Relaxed structures from a DFT study of interstitial Pt in La2O3 (P-3m1)

They can include metastable forms and reference structures, such as a clean host or a free molecule. Learned potentials proposed many of the starting structures, and made any amorphous part.

A periodic cell (La48O72Pt), relaxed in r2SCAN:
121
Lattice="-11.8058 -6.8161 0 0 -13.6322 0 -7.8705 0 12.2532" pbc="T T T"
O -7.815 -13.79 0.004
O -1.984 -10.216 0.024
O -3.926 -6.801 0.044
O -7.887 -6.599 0.006
O -0.039 -0.021 0.038
O -5.672 -10.055 0.146
O -10.082 -10.013 0.119
La -7.829 -11.385 1.436
La -11.757 -11.317 1.446
La -11.847 -18.177 1.517
La -9.791 -14.774 1.472
La -5.898 -14.786 1.507
La -3.93 -11.325 1.5
La -1.915 -7.958 1.479
La -7.918 -4.542 1.486
La -3.914 -4.544 1.534
La -2.018 -1.143 1.545
La -10 -7.931 1.611
La -5.757 -7.939 1.578
O -7.879 -9.035 1.97
O -11.765 -15.911 2.139
O -9.766 -12.493 2.068
O -5.906 -12.502 2.127
O -1.937 -5.669 2.131
O -7.844 -15.916 2.178
O -1.98 -12.52 2.189
O -3.842 -9.052 2.227
O -9.906 -5.666 2.184
O -5.893 -5.639 2.176
O -3.945 -2.319 2.226
O -11.91 -9.071 2.27
O -11.687 -11.387 3.845
O -13.697 -14.79 3.926
O -9.816 -14.753 3.927
O -7.85 -11.319 3.887
O -3.948 -11.342 3.92
O -5.904 -7.994 3.937
O -7.962 -4.58 3.874
O -11.835 -18.176 3.977
O -5.888 -14.767 3.994
O -9.859 -7.968 3.986
O -13.833 -7.965 4.058
O -3.917 -4.606 4.156
La -13.595 -12.526 4.504
La -6.049 -5.693 4.537
La -13.818 -19.309 4.642
La -11.755 -15.911 4.601
La -7.866 -15.946 4.611
La -9.775 -12.497 4.574
La -5.886 -12.478 4.612
La -7.881 -9.094 4.583
La -3.879 -9.092 4.621
La -9.881 -5.679 4.634
La -11.841 -9.144 4.671
La -3.968 -2.255 4.688
O -13.499 -10.461 5.998
O -6.151 -3.598 5.96
O -13.784 -17.042 6.133
O -15.709 -13.869 6.118
O -11.759 -13.623 6.082
O -3.981 -13.418 6.094
O -9.816 -10.247 6.121
O -5.946 -10.23 6.137
O -7.87 -6.832 6.071
O -9.813 -3.421 6.094
O -7.844 -13.612 6.154
O -11.835 -6.835 6.191
La -15.704 -11.688 6.966
O -15.736 -9.156 7.377
La -15.748 -18.185 7.638
La -13.756 -14.851 7.626
La -9.816 -14.761 7.629
La -11.849 -11.393 7.636
La -7.902 -11.36 7.638
La -9.852 -7.959 7.641
La -5.906 -8.027 7.618
La -11.776 -4.561 7.633
La -7.804 -4.548 7.622
La -13.746 -7.923 7.7
La -5.92 -1.087 7.675
O -13.863 -12.57 8.237
O -5.797 -5.745 8.21
O -15.738 -15.921 8.31
O -11.759 -15.925 8.275
O -9.852 -12.507 8.307
O -5.927 -12.476 8.326
O -11.831 -9.088 8.307
O -7.9 -9.088 8.309
O -13.757 -5.672 8.311
O -9.802 -5.692 8.278
O -7.833 -2.255 8.288
Pt -15.745 -10.192 9.139
O -15.733 -18.16 10.076
O -17.715 -14.779 10.066
O -13.738 -14.79 10.054
O -9.815 -14.762 10.068
O -11.837 -11.383 10.088
O -7.906 -11.345 10.102
O -17.616 -7.885 10.139
O -9.862 -7.945 10.097
O -11.765 -4.548 10.064
O -7.833 -4.549 10.068
O -13.861 -7.894 10.161
La -17.715 -19.24 10.75
La -15.725 -15.894 10.739
La -11.766 -15.909 10.739
La -17.717 -12.524 10.669
La -13.759 -12.542 10.696
La -9.852 -12.508 10.746
La -7.887 -9.076 10.74
La -9.813 -5.676 10.732
La -7.82 -2.245 10.738
La -11.859 -9.089 10.75
La -13.756 -5.611 10.757
O -15.74 -11.257 10.879
La -15.761 -8.783 11.393
O -17.689 -17.041 12.24
O -11.819 -13.659 12.228
O -7.831 -6.804 12.191
O -13.717 -3.405 12.232
O -9.846 -3.392 12.25

A periodic cell (La48O72Pt, charge +1, atomic moments summing to 1 μB), relaxed in r2SCAN:
121
Lattice="-11.8058 -6.8161 0 0 -13.6322 0 -7.8705 0 12.2532" pbc="T T T"
O -9.895 -17.048 0.004
O -7.899 -13.652 0
O -11.806 -13.622 0.011
O -7.854 -6.851 0.045
O -3.91 -6.79 0.037
O -9.844 -10.173 0.112
O -1.921 -3.347 0.067
La -11.885 -18.119 1.334
La -2.113 -1.103 1.385
La -9.869 -14.774 1.511
La -5.94 -14.796 1.502
La -7.893 -11.393 1.513
La -11.801 -11.268 1.532
La -4.043 -11.298 1.473
La -9.638 -8.018 1.467
La -5.852 -7.915 1.512
La -1.946 -7.918 1.504
La -7.893 -4.55 1.513
La -3.922 -4.546 1.51
O -2.162 -12.407 1.984
O -11.819 -15.958 2.194
O -7.907 -15.918 2.17
O -9.881 -12.501 2.162
O -5.946 -12.532 2.154
O -7.764 -9.133 2.193
O -3.905 -9.046 2.171
O -9.856 -5.737 2.162
O -5.897 -5.646 2.166
O -1.928 -5.645 2.168
O -3.952 -2.274 2.182
O -11.767 -8.82 2.269
Pt -11.803 -6.815 3.061
O -11.841 -18.442 3.855
O -11.791 -11.304 3.929
O -4.041 -11.313 3.934
O -7.854 -4.542 3.943
O -13.731 -14.761 3.963
O -9.876 -14.801 3.956
O -5.907 -14.801 3.96
O -7.899 -11.401 3.955
O -13.754 -7.896 3.963
O -5.859 -7.915 3.971
O -3.898 -4.531 3.956
O -9.643 -8.039 4.145
La -11.809 -15.995 4.589
La -7.883 -15.902 4.615
La -13.741 -12.488 4.614
La -9.86 -12.528 4.62
La -5.953 -12.532 4.613
La -3.912 -9.053 4.613
La -5.866 -5.651 4.625
La -3.913 -2.266 4.613
La -13.971 -19.246 4.654
La -7.761 -9.149 4.653
La -9.691 -5.711 4.743
La -11.726 -9.143 4.79
O -13.764 -17.09 6.012
O -7.895 -13.656 6.089
O -15.711 -13.611 6.126
O -11.805 -13.64 6.115
O -3.951 -13.596 6.08
O -13.716 -10.216 6.122
O -9.884 -3.467 6.058
O -5.868 -3.409 6.14
O -9.884 -10.322 6.172
O -5.91 -10.243 6.154
O -7.788 -6.705 6.172
O -11.752 -6.854 6.332
La -13.779 -14.757 7.613
La -9.865 -14.786 7.617
La -15.722 -11.354 7.644
La -7.895 -11.361 7.629
La -5.894 -7.93 7.633
La -11.798 -4.593 7.646
La -5.894 -1.158 7.632
La -15.795 -18.174 7.656
La -11.796 -11.38 7.675
La -13.724 -7.931 7.654
La -9.844 -7.924 7.662
La -7.817 -4.544 7.678
O -15.739 -15.912 8.269
O -11.836 -15.93 8.259
O -13.774 -12.505 8.308
O -9.838 -12.537 8.308
O -5.932 -12.523 8.29
O -15.706 -9.079 8.283
O -11.787 -9.111 8.323
O -7.866 -9.075 8.259
O -13.804 -5.655 8.299
O -5.868 -5.669 8.333
O -9.795 -5.648 8.32
O -7.878 -2.255 8.276
O -13.808 -14.778 10.047
O -15.776 -18.184 10.095
O -17.707 -14.759 10.072
O -9.881 -14.799 10.057
O -15.741 -11.351 10.11
O -11.81 -11.371 10.12
O -7.888 -11.335 10.056
O -17.678 -7.977 10.08
O -13.743 -7.924 10.089
O -9.837 -7.91 10.072
O -11.799 -4.56 10.103
O -7.839 -4.518 10.121
La -17.756 -19.332 10.725
La -15.758 -15.91 10.735
La -11.858 -15.904 10.702
La -13.781 -12.517 10.746
La -9.832 -12.523 10.717
La -15.687 -9.088 10.722
La -11.781 -9.086 10.75
La -7.88 -9.067 10.704
La -13.782 -5.657 10.746
La -7.879 -2.222 10.733
La -17.701 -12.506 10.767
La -9.811 -5.661 10.761
O -7.926 -13.593 12.046
O -13.809 -17.039 12.238
O -11.886 -13.74 12.208
O -13.766 -10.203 12.226
O -9.791 -10.126 12.208

A periodic cell (La48O72Pt, charge +3, atomic moments summing to 1 μB), relaxed in r2SCAN:
121
Lattice="-11.8058 -6.8161 0 0 -13.6322 0 -7.8705 0 12.2532" pbc="T T T"
O -9.878 -16.986 0.004
O -11.79 -13.583 0.016
O -7.886 -13.622 0.021
O -5.864 -10.247 0.035
O -7.85 -6.846 0.004
O -5.945 -3.441 0.006
O -3.904 -13.622 0.096
O -1.954 -10.288 0.054
O -9.868 -10.165 0.075
O -3.922 -6.833 0.066
O -1.927 -3.392 0.067
La -11.758 -18.05 1.271
La -9.7 -7.957 1.278
La -2.147 -1.243 1.329
La -5.939 -14.76 1.514
La -9.852 -14.735 1.518
La -7.859 -11.351 1.52
La -3.904 -11.393 1.523
La -11.795 -11.312 1.527
La -5.865 -7.969 1.511
La -1.97 -7.941 1.515
La -3.94 -4.599 1.514
La -7.848 -4.523 1.514
O -9.856 -5.679 2.087
O -11.809 -15.945 2.203
O -7.891 -15.887 2.17
O -1.686 -12.7 2.234
O -9.851 -12.466 2.173
O -5.896 -12.479 2.171
O -7.897 -9.052 2.205
O -3.916 -9.127 2.173
O -11.832 -8.742 2.23
O -5.908 -5.694 2.175
O -1.927 -5.677 2.167
O -3.982 -2.31 2.181
Pt -11.805 -6.816 3.063
O -11.778 -18.521 3.896
O -3.909 -11.396 3.922
O -11.801 -11.318 3.923
O -10.118 -7.747 3.893
O -7.822 -4.504 3.947
O -13.76 -14.797 3.953
O -9.877 -14.769 3.959
O -5.896 -14.752 3.951
O -7.887 -11.32 3.953
O -13.755 -7.953 4.039
O -5.907 -7.968 3.955
O -3.913 -4.561 3.956
La -11.815 -15.95 4.599
La -7.864 -15.847 4.612
La -13.758 -12.529 4.609
La -9.832 -12.506 4.611
La -5.94 -12.478 4.616
La -7.9 -9.053 4.603
La -3.945 -9.097 4.606
La -5.865 -5.687 4.613
La -3.957 -2.293 4.614
La -13.911 -19.307 4.849
La -9.657 -5.571 4.798
La -11.853 -9.212 4.855
O -7.9 -6.826 6.03
O -13.741 -17.099 6.051
O -9.878 -17.055 6.059
O -11.821 -13.68 6.11
O -15.724 -13.643 6.106
O -7.882 -13.614 6.06
O -3.954 -13.605 6.125
O -13.734 -10.276 6.121
O -9.85 -10.158 6.072
O -5.94 -10.201 6.093
O -5.861 -3.375 6.12
O -11.838 -6.846 6.363
La -13.782 -14.767 7.631
La -9.871 -14.771 7.615
La -15.729 -11.371 7.632
La -7.878 -11.33 7.606
La -5.883 -7.946 7.61
La -5.881 -1.136 7.611
La -15.778 -18.165 7.692
La -11.825 -11.411 7.699
La -13.737 -7.946 7.696
La -9.874 -7.934 7.678
La -11.806 -4.597 7.68
La -7.821 -4.505 7.685
O -15.739 -15.904 8.282
O -11.831 -15.933 8.286
O -13.782 -12.519 8.32
O -9.824 -12.507 8.265
O -5.933 -12.492 8.272
O -15.718 -9.098 8.278
O -11.799 -9.145 8.325
O -7.866 -9.052 8.266
O -13.815 -5.665 8.32
O -9.783 -5.654 8.302
O -5.899 -5.676 8.278
O -7.88 -2.239 8.263
O -15.764 -18.166 10.103
O -13.775 -14.771 10.103
O -9.892 -14.793 10.077
O -17.698 -14.745 10.06
O -15.741 -11.362 10.097
O -11.809 -11.394 10.113
O -7.877 -11.301 10.054
O -17.665 -7.966 10.06
O -13.742 -7.956 10.107
O -9.852 -7.94 10.115
O -11.796 -4.577 10.117
O -7.843 -4.515 10.095
La -17.745 -19.317 10.682
La -15.751 -15.892 10.748
La -11.855 -15.942 10.696
La -9.801 -12.513 10.702
La -15.701 -9.102 10.688
La -7.85 -9.035 10.68
La -7.869 -2.218 10.699
La -17.699 -12.498 10.751
La -13.79 -12.503 10.771
La -11.798 -9.117 10.773
La -13.794 -5.681 10.768
La -9.804 -5.675 10.764
O -7.838 -13.601 12.016

A periodic cell (La24O36Pt, charge +2), relaxed in r2SCAN:
61
Lattice="7.8705 0 -6.1266 -3.9353 6.8161 -6.1266 3.9353 6.8161 6.1266" pbc="T T T"
Pt 3.936 6.817 -9.193
O 2.232 5.91 -8.379
O 3.86 8.755 -8.407
O 6.122 5.616 -8.126
La 1.754 8.098 -7.521
La 4.089 4.47 -7.44
La 6.022 7.898 -7.418
O 2.044 3.497 -6.229
O 5.904 3.412 -6.127
O 0.003 6.816 -6.126
O 5.902 10.224 -6.127
O 7.922 6.992 -6.038
O 4.032 6.84 -5.895
La 7.717 2.35 -4.817
La 5.787 12.554 -4.841
La -1.756 5.537 -4.738
La 3.824 2.328 -4.592
La 5.911 5.742 -4.568
La 2.059 5.755 -4.597
La -0.161 9.057 -4.556
La 3.938 9.076 -4.579
La 7.902 9.165 -4.562
O 5.683 1.202 -4.134
O 0.132 4.49 -3.989
O 7.843 4.494 -3.955
O 1.903 8.033 -3.97
O 3.962 4.574 -3.921
O -2.232 7.724 -3.882
O 5.941 8.019 -3.903
O 4.007 11.383 -3.931
O 7.947 11.694 -3.851
O -0.023 2.247 -2.208
O 9.804 5.617 -2.225
O 2.009 5.748 -2.152
O 5.916 5.696 -2.175
O -0.071 9.071 -2.201
O 7.899 9.141 -2.176
O 2.035 12.417 -2.159
O 3.803 2.331 -2.142
O 3.937 9.134 -2.124
La 7.843 4.473 -1.57
La 9.833 7.895 -1.562
La 4.098 11.393 -1.577
La 1.882 1.063 -1.532
La 0.109 4.493 -1.537
La 3.957 4.61 -1.481
La 1.956 7.996 -1.501
La 5.928 7.966 -1.49
La -0.002 11.374 -1.546
O 5.948 3.406 -0.113
O 7.82 6.64 -0.096
O 3.934 6.818 -0.002
O 1.893 3.327 0.1
O 1.926 10.229 0.109
La 5.916 5.646 1.496
La 1.941 5.67 1.492
La 3.917 9.025 1.477
O 3.939 4.501 2.122
O 5.862 7.888 2.149
O 1.956 7.94 2.172
O 3.84 6.797 5.889

A periodic cell (La24O36Pt, charge +3, atomic moments summing to 1 μB), relaxed in r2SCAN:
61
Lattice="7.8705 0 -6.1266 -3.9353 6.8161 -6.1266 3.9353 6.8161 6.1266" pbc="T T T"
Pt 3.935 6.833 -9.194
O 3.897 8.762 -8.366
O 2.259 5.897 -8.344
O 5.877 5.741 -8.222
La 4.004 4.448 -7.383
La 6.015 7.99 -7.361
La 1.805 8.074 -7.407
O 2.016 3.486 -6.193
O 5.903 3.427 -6.131
O -0.001 6.834 -6.131
O 7.872 6.908 -6.115
O 5.903 10.241 -6.131
O 3.974 6.848 -5.871
La 7.8 2.402 -4.88
La -1.806 5.592 -4.855
La 5.791 12.495 -4.902
La 3.944 2.257 -4.552
La 2.032 5.726 -4.563
La 3.922 9.076 -4.551
La 5.887 5.746 -4.549
La -0.145 9.072 -4.534
La 7.901 9.199 -4.542
O 5.928 1.112 -4.041
O 7.847 4.51 -3.957
O 0.037 4.558 -3.98
O 1.891 8.021 -3.955
O 3.952 4.527 -3.93
O -2.261 7.769 -3.92
O 5.953 8.025 -3.922
O 4.008 11.395 -3.948
O 7.908 11.72 -3.897
O -0.022 2.326 -2.206
O 3.898 2.291 -2.156
O 9.788 5.641 -2.213
O -0.073 9.09 -2.189
O 7.893 9.157 -2.178
O 2.044 12.463 -2.183
O 1.973 5.724 -2.14
O 5.917 5.695 -2.15
O 3.935 9.143 -2.124
La 1.9 1.125 -1.574
La 7.838 4.468 -1.593
La -0.011 4.596 -1.583
La 9.852 7.921 -1.587
La 0.014 11.408 -1.584
La 4.079 11.413 -1.602
La 3.932 4.586 -1.481
La 1.957 8 -1.49
La 5.92 7.968 -1.486
O 5.958 3.405 -0.081
O 3.935 6.834 -0.005
O 7.869 6.761 -0.02
O 1.917 3.366 0.058
O 1.91 10.261 0.071
La 1.949 5.698 1.477
La 5.913 5.67 1.48
La 3.936 9.082 1.472
O 3.936 4.525 2.114
O 5.895 7.946 2.131
O 1.951 7.971 2.142
O 3.895 6.819 5.861

A periodic cell (La24O36Pt, charge +4), relaxed in HSE06:
61
Lattice="7.8705 0 -6.1266 -3.9353 6.8161 -6.1266 3.9353 6.8161 6.1266" pbc="T T T"
Pt 3.918 6.823 -9.186
O 2.318 5.893 -8.279
O 5.527 5.896 -8.291
O 3.918 8.681 -8.291
La 3.923 4.411 -7.269
La 1.834 8.036 -7.276
La 6.008 8.025 -7.272
O 1.944 3.479 -6.174
O 7.8 6.77 -6.181
O 2.026 10.212 -6.185
O 5.904 3.421 -6.135
O -0.013 6.824 -6.123
O 5.886 10.231 -6.121
O 3.927 6.831 -5.783
La 7.856 2.42 -4.958
La -1.863 5.617 -4.969
La 5.766 12.441 -4.977
La 4.013 2.172 -4.492
La 2.002 5.688 -4.503
La 5.867 5.738 -4.504
La -0.16 9.055 -4.492
La 3.895 9.055 -4.503
La 7.894 9.24 -4.494
O 6.24 0.932 -3.952
O -0.073 4.607 -3.956
O -2.344 7.753 -3.955
O 4 11.396 -3.955
O 7.855 11.785 -3.958
O 3.94 4.458 -3.93
O 7.837 4.476 -3.947
O 1.863 7.992 -3.926
O 5.959 8.023 -3.92
O 3.977 2.23 -2.165
O -0.026 2.371 -2.204
O 9.748 5.631 -2.185
O -0.094 9.072 -2.167
O 7.875 9.175 -2.163
O 2.042 12.466 -2.19
O 1.932 5.668 -2.117
O 5.914 5.683 -2.115
O 3.907 9.13 -2.111
La 1.904 1.14 -1.611
La 7.812 4.411 -1.624
La -0.122 4.653 -1.626
La 9.853 7.922 -1.616
La 0.007 11.411 -1.617
La 4.07 11.41 -1.633
La 3.916 4.545 -1.479
La 1.94 7.97 -1.48
La 5.898 7.968 -1.48
O 3.918 6.823 0.007
O 1.958 3.34 0.06
O 7.903 6.873 0.063
O 1.866 10.258 0.067
La 1.941 5.683 1.493
La 5.894 5.675 1.49
La 3.922 9.108 1.486
O 3.926 4.518 2.123
O 1.922 7.966 2.123
O 5.907 7.977 2.125
O 3.921 6.831 5.796

A periodic cell (La24O36Pt, charge +3, net moment 1 μB), relaxed in HSE06:
61
Lattice="7.8705 0 -6.1266 -3.9353 6.8161 -6.1266 3.9353 6.8161 6.1266" pbc="T T T"
Pt 3.92 6.824 -9.186
O 5.591 5.903 -8.356
O 3.946 8.722 -8.332
O 2.018 5.699 -8.212
La 3.881 4.445 -7.353
La 1.815 7.957 -7.379
La 6.059 8.049 -7.402
O 7.802 6.784 -6.205
O 1.979 10.15 -6.191
O 2.022 3.382 -6.109
O 5.887 3.417 -6.122
O -0.015 6.826 -6.121
O 5.887 10.231 -6.121
O 3.911 6.78 -5.849
La 7.894 2.389 -4.89
La -1.846 5.691 -4.866
La 5.715 12.415 -4.843
La 3.982 2.205 -4.529
La 2.006 5.68 -4.531
La 5.864 5.715 -4.535
La 3.911 9.021 -4.545
La -0.057 9.1 -4.533
La 7.896 9.238 -4.518
O -2.049 7.95 -4.032
O 3.903 11.337 -3.97
O 6.184 0.929 -3.889
O 3.943 4.479 -3.907
O 7.832 4.479 -3.936
O -0.045 4.602 -3.944
O 1.91 7.963 -3.916
O 5.97 7.999 -3.939
O 7.828 11.742 -3.913
O 3.95 2.23 -2.174
O -0.041 2.354 -2.21
O 9.741 5.648 -2.177
O 7.878 9.171 -2.181
O 1.994 12.503 -2.201
O 1.945 5.678 -2.14
O 5.919 5.671 -2.115
O 0.001 9.128 -2.147
O 3.939 9.082 -2.13
La 1.897 1.155 -1.587
La 7.812 4.411 -1.6
La -0.078 4.628 -1.588
La 9.845 7.932 -1.583
La -0.006 11.442 -1.57
La 3.961 11.366 -1.584
La 3.911 4.534 -1.482
La 1.974 7.953 -1.479
La 5.917 7.957 -1.484
O 1.884 3.451 -0.008
O 3.92 6.824 0.005
O 7.908 6.864 0.087
O 1.924 10.314 0.074
La 1.922 5.692 1.494
La 5.866 5.696 1.487
La 3.929 9.115 1.491
O 3.901 4.568 2.141
O 1.919 7.977 2.123
O 5.894 7.971 2.149
O 3.929 6.87 5.859

A periodic cell (La24O36Pt, charge +2), relaxed in HSE06:
61
Lattice="7.8705 0 -6.1266 -3.9353 6.8161 -6.1266 3.9353 6.8161 6.1266" pbc="T T T"
O 3.906 9.07 -8.309
O 1.894 5.648 -8.217
O 5.843 5.583 -8.222
La 2.043 7.893 -7.71
La 3.887 4.469 -7.631
La 5.766 7.873 -7.524
O 3.849 6.866 -6.184
O 5.884 10.221 -6.167
O 5.913 3.274 -6.076
O -0.085 6.945 -5.687
La 1.953 5.609 -4.703
La 5.996 5.645 -4.697
La 3.975 2.239 -4.632
La 7.856 2.253 -4.621
La -2.068 5.549 -4.608
La 7.862 9.047 -4.633
La 3.922 9.073 -4.616
La 5.889 12.45 -4.629
O 3.963 4.543 -4.071
O 5.885 7.937 -4.055
O -0.026 4.463 -4.025
O 7.887 4.492 -3.957
O 1.911 7.973 -3.957
O 5.896 1.085 -3.931
O 3.952 11.318 -3.926
O 7.794 11.299 -3.92
O -2.069 7.826 -3.831
Pt -0.074 7.695 -3.74
O 1.972 5.679 -2.297
O 5.97 5.713 -2.304
O 0.006 2.241 -2.184
O 9.881 5.662 -2.193
O 3.935 9.04 -2.204
O 7.881 9.039 -2.199
O -0.053 8.877 -2.1
O 1.998 12.479 -2.139
O 3.953 2.324 -1.929
La 3.978 4.75 -1.766
La 0.008 4.54 -1.58
La 5.93 7.936 -1.562
La -0.001 11.279 -1.594
La 1.882 1.093 -1.537
La 7.907 4.529 -1.543
La 9.849 7.929 -1.532
La 3.905 11.233 -1.544
La 2.022 7.904 -1.436
O 3.968 6.797 -0.141
O 1.9 10.175 -0.073
O 1.875 3.497 -0.018
O 6.048 3.608 -0.032
O 7.862 6.813 0.041
O 5.908 10.155 -0.016
O 0.017 13.577 -0.013
O 0.049 6.687 0.052
La 4.002 2.803 0.657
La 1.927 5.684 1.516
La 5.998 5.721 1.518
La 3.964 9.05 1.512
O 3.984 4.556 2.098
O 1.985 7.947 2.127
O 5.945 7.963 2.215

A periodic cell (La24O36Pt, charge +1, net moment 1 μB), relaxed in HSE06:
61
Lattice="7.8705 0 -6.1266 -3.9353 6.8161 -6.1266 3.9353 6.8161 6.1266" pbc="T T T"
Pt 3.94 6.821 -9.194
O 3.896 8.823 -8.388
O 2.006 5.747 -8.287
O 6.104 5.63 -8.172
La 1.779 8.021 -7.585
La 4.036 4.493 -7.488
La 6.043 7.924 -7.512
O 2.047 3.414 -6.176
O 5.902 3.404 -6.125
O 0 6.819 -6.128
O 5.904 10.226 -6.129
O 4.016 6.796 -5.913
La 7.768 2.329 -4.771
La -1.774 5.612 -4.676
La 5.765 12.527 -4.742
La 3.847 2.316 -4.589
La 2.046 5.734 -4.599
La 5.901 5.722 -4.579
La -0.076 9.092 -4.578
La 3.948 9.05 -4.593
La 7.902 9.167 -4.571
O 5.701 1.185 -4.07
O 0.113 4.507 -3.99
O -2.005 7.883 -3.965
O 1.937 7.999 -3.962
O 3.941 11.342 -3.955
O 7.844 4.497 -3.95
O 3.956 4.561 -3.922
O 5.955 7.997 -3.924
O 7.914 11.634 -3.87
O -0.019 2.259 -2.209
O 9.788 5.637 -2.209
O 2.007 5.734 -2.164
O 5.918 5.683 -2.175
O -0.005 9.11 -2.176
O 7.897 9.14 -2.184
O 1.997 12.453 -2.169
O 3.824 2.313 -2.139
O 3.952 9.088 -2.146
La 7.84 4.469 -1.561
La 9.84 7.913 -1.553
La 4.01 11.359 -1.553
La 1.892 1.087 -1.531
La 0.094 4.502 -1.542
La 3.946 4.586 -1.499
La 1.975 7.978 -1.507
La 5.937 7.954 -1.509
La -0.013 11.401 -1.539
O 5.918 3.378 -0.104
O 7.831 6.683 -0.056
O 3.937 6.818 -0.002
O 1.887 3.401 0.05
O 0.044 6.957 0.051
O 1.955 10.259 0.098
La 1.935 5.683 1.505
La 5.896 5.659 1.502
La 3.929 9.048 1.495
O 3.92 4.547 2.14
O 5.867 7.902 2.162
O 1.954 7.954 2.17
O 3.854 6.841 5.908

A periodic cell (La24O36Pt), relaxed in HSE06:
61
Lattice="7.8705 0 -6.1266 -3.9353 6.8161 -6.1266 3.9353 6.8161 6.1266" pbc="T T T"
O 5.901 5.652 -8.368
O 1.816 5.749 -8.266
O 3.959 9.048 -8.066
La 1.8 8.029 -7.757
La 3.851 4.591 -7.66
La 6.084 7.933 -7.747
O 6.188 10.03 -6.305
O -0.05 7.063 -6.199
O 5.996 3.436 -6.134
O 4.003 6.563 -6.1
O 7.837 0.068 -6.044
O 2.224 3.577 -6.041
La 4.002 8.76 -5.307
O 3.911 11.321 -4.947
La 3.896 2.309 -4.694
La 0.108 9.064 -4.657
La 7.833 9.142 -4.658
La 7.891 2.291 -4.611
La 5.968 5.617 -4.605
La -2.123 5.716 -4.575
La 5.882 12.572 -4.605
La 2.13 5.624 -4.545
O -0.014 4.592 -4.235
O 5.899 1.19 -3.973
O 2.149 7.898 -4.045
O 5.834 7.896 -4.044
O -1.949 7.999 -3.955
O 7.917 4.508 -3.887
O 4.05 4.551 -3.867
O 7.748 11.437 -3.929
Pt 3.913 10.305 -3.183
O -0.047 2.325 -2.29
O 3.811 2.285 -2.304
O 0.146 9.033 -2.272
O 7.869 9.137 -2.25
O 1.969 5.657 -2.201
O 5.971 5.699 -2.107
O 9.859 5.701 -2.121
O 2.029 12.566 -2.12
La 1.905 1.213 -1.558
La -0.012 4.541 -1.555
La 2.022 7.913 -1.575
La 5.972 7.977 -1.583
La 9.809 7.994 -1.55
La 3.964 4.525 -1.483
La 7.916 4.596 -1.451
O 3.955 9.231 -1.457
La 0.045 11.311 -1.527
La 3.907 11.667 -0.894
O 5.611 3.236 -0.165
O 1.872 3.41 -0.053
O 0.032 6.768 -0.106
O 7.884 7.087 -0.12
O 3.912 6.678 0.056
O 1.725 10.378 0.117
La 3.878 9.049 1.43
La 1.978 5.662 1.513
La 5.83 5.703 1.53
O 1.947 7.936 2.103
O 5.831 7.956 2.084
O 3.934 4.534 2.178

A periodic cell (La24O36Pt, charge +4), relaxed in DD-RSH-CAM:
61
Lattice="7.8705 0 -6.1266 -3.9353 6.8161 -6.1266 3.9353 6.8161 6.1266" pbc="T T T"
Pt 3.917 6.822 -9.184
O 2.329 5.898 -8.272
O 5.517 5.906 -8.283
O 3.913 8.668 -8.284
La 3.925 4.411 -7.271
La 1.83 8.032 -7.279
La 6.003 8.03 -7.277
O 1.945 3.487 -6.178
O 7.788 6.768 -6.185
O 2.035 10.207 -6.187
O 5.903 3.423 -6.136
O -0.017 6.827 -6.123
O 5.887 10.229 -6.12
O 3.926 6.831 -5.769
La 7.852 2.421 -4.96
La -1.863 5.616 -4.968
La 5.769 12.436 -4.977
La 4.009 2.178 -4.491
La 2 5.69 -4.503
La 5.862 5.734 -4.499
La -0.157 9.059 -4.491
La 3.899 9.052 -4.5
La 7.894 9.236 -4.488
O 6.252 0.922 -3.961
O -2.359 7.746 -3.965
O 7.857 11.799 -3.965
O 3.935 4.46 -3.926
O 7.838 4.473 -3.941
O -0.078 4.607 -3.95
O 1.864 7.995 -3.921
O 5.96 8.019 -3.914
O 4.003 11.397 -3.945
O 3.98 2.226 -2.172
O -0.03 2.37 -2.21
O 9.753 5.631 -2.192
O -0.097 9.069 -2.173
O 7.875 9.181 -2.168
O 2.041 12.468 -2.195
O 1.933 5.671 -2.119
O 5.912 5.681 -2.115
O 3.912 9.128 -2.112
La 1.899 1.145 -1.615
La 7.815 4.42 -1.623
La -0.114 4.65 -1.627
La 9.852 7.921 -1.619
La 0.01 11.409 -1.614
La 4.063 11.408 -1.627
La 3.914 4.54 -1.484
La 1.941 7.971 -1.481
La 5.905 7.965 -1.478
O 3.919 6.82 0.005
O 1.959 3.333 0.066
O 7.914 6.878 0.068
O 1.858 10.257 0.072
La 1.939 5.686 1.492
La 5.898 5.678 1.489
La 3.926 9.108 1.487
O 3.927 4.522 2.126
O 1.924 7.967 2.124
O 5.908 7.977 2.127
O 3.921 6.83 5.78

A periodic cell (La24O36Pt, charge +3, net moment 1 μB), relaxed in DD-RSH-CAM:
61
Lattice="7.8705 0 -6.1266 -3.9353 6.8161 -6.1266 3.9353 6.8161 6.1266" pbc="T T T"
Pt 3.92 6.824 -9.184
O 5.572 5.914 -8.349
O 3.946 8.699 -8.32
O 2.028 5.701 -8.205
La 3.884 4.447 -7.358
La 1.811 7.955 -7.389
La 6.059 8.046 -7.403
O 7.795 6.773 -6.21
O 1.984 10.142 -6.196
O 2.033 3.379 -6.102
O 5.888 3.416 -6.123
O -0.016 6.827 -6.122
O 5.887 10.232 -6.122
O 3.908 6.774 -5.828
La 7.891 2.387 -4.884
La -1.842 5.692 -4.856
La 5.714 12.417 -4.84
La 3.966 2.212 -4.535
La 2.011 5.682 -4.523
La 5.866 5.714 -4.529
La 3.91 9.021 -4.537
La -0.054 9.096 -4.523
La 7.891 9.23 -4.513
O -2.06 7.947 -4.038
O 3.904 11.341 -3.965
O 6.203 0.917 -3.895
O 3.946 4.482 -3.899
O 7.835 4.473 -3.925
O -0.046 4.603 -3.933
O 1.911 7.966 -3.909
O 5.966 7.997 -3.935
O 7.829 11.766 -3.924
O 3.95 2.23 -2.185
O -0.044 2.35 -2.218
O 9.745 5.649 -2.181
O -0.001 9.122 -2.151
O 7.875 9.178 -2.192
O 1.993 12.501 -2.208
O 1.951 5.682 -2.141
O 5.922 5.672 -2.112
O 3.941 9.086 -2.127
La 1.892 1.153 -1.595
La 7.817 4.419 -1.604
La -0.061 4.62 -1.583
La 9.842 7.933 -1.593
La -0.004 11.441 -1.579
La 3.956 11.37 -1.59
La 3.911 4.534 -1.488
La 1.978 7.953 -1.484
La 5.92 7.958 -1.49
O 1.872 3.453 -0.014
O 3.92 6.824 0.004
O 7.916 6.875 0.092
O 1.918 10.321 0.079
La 1.921 5.691 1.5
La 5.862 5.698 1.493
La 3.927 9.115 1.498
O 3.9 4.563 2.138
O 1.916 7.978 2.119
O 5.889 7.968 2.15
O 3.93 6.875 5.838
